Ni20Zn2GaB6 (Fm-3m)

The starting structure is that of Ni20Zn3B6 (Fm-3m), with the Zn on one of its sites replaced by Ga.

VASP relaxed the atoms and the lattice in PBE, with PBE PAW potentials (B, Ni_pv, Zn, Ga_d), a 520 eV cutoff, Gaussian smearing of 0.1 eV and 5×5×5 k-points along the computed cell's own vectors. The spins are collinear and spin–orbit coupling is left out, so no moment has an orbital part. An atom's moment is the part within a sphere round it, so the atoms' moments needn't add up to the cell's.

Computing times, on virtual CPUs of a shared Intel Xeon server
Method | k-points | Work | Runs | Total CPU time
PBE (VASP) | 5×5×5 | 1 cell of 29 atoms, relaxed | 2 | 66 min
A total includes any relaxation, mostly from another method's geometry, and further runs for band edges, spin states, other properties or references, whose cells and meshes can differ.

The PBE formation energy is against the pure elements, each relaxed by the same method, and has no fitted corrections. In a test on known compounds, such values lay typically 0.05 eV per atom from measured enthalpies, and over 0.18 in one case of ten. It doesn't show whether the crystal is stable against other compounds.

The crystal is cubic, Fm-3m (No. 225), with a = 10.490 Å. These and the sites are of the conventional cell, and the computed one has 29 atoms.

Element | Site | Position | Spin moment in PBE (μB)
B | 24e | 0, 0, 0.2760 | 0.00
Ni | 48h | 0, 0.1689, 0.1689 | 0.00
Ni | 32f | 0.1167, 0.1167, 0.3833 | 0.00
Zn | 8c | 1/4, 1/4, 1/4 | 0.00
Ga | 4a | 0, 0, 0 | 0.00

Net spin moment of the 29-atom cell: PBE gives 0.00 μB
Formation energy: PBE gives −0.292 eV/atom
Volume: PBE gives 9.95 Å³ per atom

In PBE the state given has no atom with a moment of 0.1 μB or more, and no gap or one of under 0.1 eV. Its spins started with sizes of 1.5 μB on Ni. The crystal was relaxed from a start with parallel spins. No antiparallel start was tried, and one might keep its moments. The relaxation kept the symmetry of the atoms and their starting spins. Any distortions of under 0.02 Å were then averaged out.